Relaxed structures: HfSnS2Se2

Sheets with different numbers of (100) layers were taken from layered HfSnS2Se2, stacked as in the bulk. Indices refer to the conventional cell of the ordered crystal (Pm). On the hexagonal axes of the simpler crystal in which Sn and Hf aren't told apart, (100) is of the type {0001}. Each sheet stands free in vacuum, and its atoms and in-plane lattice relaxed.

HfSnS2Se2 (Pm), relaxed in PBE+D3(BJ) (GPAW):
{"group": "Pm", "cell": {"a": 5.968, "b": 3.684, "c": 6.527, "beta": 91.15}, "sites": [["Hf", "1a", 0.0371, 0, 0.9972], ["S", "1a", 0.2463, 0, 0.6626], ["S", "1b", 0.2533, 0.5, 0.1711], ["Se", "1a", 0.7383, 0, 0.3129], ["Se", "1b", 0.7406, 0.5, 0.8476], ["Sn", "1b", 0.9845, 0.5, 0.5086]]}

A sheet of HfSnS2Se2 (Pm), 1 layer, relaxed in PBE+D3(BJ) (GPAW):
6
Lattice="6.5278 0 0 0 3.6824 0 0 0 16.0748" pbc="T T F"
S 1.107 1.841 6.486
S 4.289 0 6.552
Hf 6.512 0 7.756
Sn 3.32 1.841 8.127
Se 2.044 0 9.591
Se 5.574 1.841 9.553
